Crystal record: YScAl3N5 (Imm2)

This crystal was modelled from YSc4N5 (Immm; itself made from ScN by substitution) by replacing 75% of the Sc by Al in an ordered pattern.

How was it computed?
PBEsol: plane-wave DFT (VASP), gave the structure
mBJ: DFT with a model potential (VASP), at the PBEsol geometry
PET-MAD-S 1.6: machine-learned potential, relaxed for itself

Computing times, on virtual CPUs of a shared server
Method | k-points | One run
PBEsol (VASP) | 8×8×8 | 3.8 min on 2 CPUs
mBJ (VASP) | 8×8×8 | 5.2 min on 2 CPUs
PET-MAD-S 1.6 | n/a | under 1 s on 1 CPU
One run is the wall time to compute the 10-atom cell from scratch, at fixed geometry with those k-points, plus any analysis of its bands, orbitals and charges, which differs between methods.

A machine-learned potential finds that this structure, once disturbed, distorts and gains at least 82 meV per atom.

Where are the atoms?
The crystal is orthorhombic (Imm2). Its primitive cell in extended XYZ format, in Å:
10
Lattice="-3.0286 0 0 0 4.4676 0 1.5143 -2.2338 -7.6171" pbc="T T T"
N -1.514 0 -1.79
N -1.514 0 -7.577
N 0 2.234 -5.975
N -1.514 0 -4.592
N 0 2.234 -2.889
Al -1.514 2.234 -1.586
Al 0 0 -6.035
Al 0 0 -3.09
Sc -1.514 2.234 -4.486
Y 0 0 -0.064

What is known of its stability?
At 0 K, PET-MAD-S 1.6 finds it unstable, with imaginary vibration at the zone centre (down to 235i cm⁻¹).

What does the calculation predict?
Property | Method and value
Band gap (eV) | PBEsol gives 0.94, mBJ gives 2.03
Formation energy (eV/atom) | PBEsol gives −1.392, PET-MAD-S 1.6 gives −1.482
Volume per atom (Å³) | PBEsol gives 10.31, PET-MAD-S 1.6 gives 10.36
Harmonic-mean electron mass (m_e) | PBEsol gives 0.361
Harmonic-mean hole mass (m_e) | PBEsol gives 0.41

In PBEsol the gap is indirect; the valence edge is mainly N p; the conduction edge is mainly Y d and Sc d.